Crystal record: ZrTiSeS3 (Amm2)

This crystal was modelled from ZrTiO4 (Cmmm; itself made from TiO2 by substitution) by replacing O by S, then replacing 25% of the S by Se in an ordered pattern.

How was it computed?
The geometry is from PBEsol (VASP, 450 eV cutoff) under symmetry constraints. Values from the machine-learned potential MACE-MPA-0 follow a separate relaxation.

Computing times, on virtual CPUs of a shared server
Method | k-points | One run
PBEsol (VASP) | 6×6×10 | 1.8 min on 1 CPU
MACE-MPA-0 | n/a | under 1 s on 1 CPU
One run is the wall time to compute the 6-atom cell from scratch, at fixed geometry with those k-points, plus any analysis of its bands, orbitals and charges, which differs between methods.

A machine-learned potential finds that this structure, once disturbed, distorts and gains at least 10 meV per atom. The formation energy's elemental references include the S8 molecule.

Where are the atoms?
data_ZrTiSeS3
_symmetry_space_group_name_H-M 'Amm2'
_symmetry_Int_Tables_number 38
_cell_length_a 3.542
_cell_length_b 8.442
_cell_length_c 8.65
_cell_angle_alpha 90
_cell_angle_beta 90
_cell_angle_gamma 90
loop_
_atom_site_label
_atom_site_fract_x
_atom_site_fract_y
_atom_site_fract_z
Se1 0.5 0 0.3059
S1 0 0.2072 0.0021
S2 0.5 0 0.6917
Ti1 0 0 0.5084
Zr1 0.5 0 0.9898

Zr has 5 S at 2.49 to 2.58 and 1 Se at 2.73 Å; Ti has 4 S at 2.38 to 2.47 and 2 Se at 2.49 Å.

What does the calculation predict?
Method | Formation energy (eV/atom) | Volume per atom (Å³)
PBEsol | −1.269 | 21.55
MACE-MPA-0 | −1.233 | 22.28

It has no band gap in PBEsol.

What is known of its stability?
At 0 K, MACE-MPA-0 finds it unstable against strain.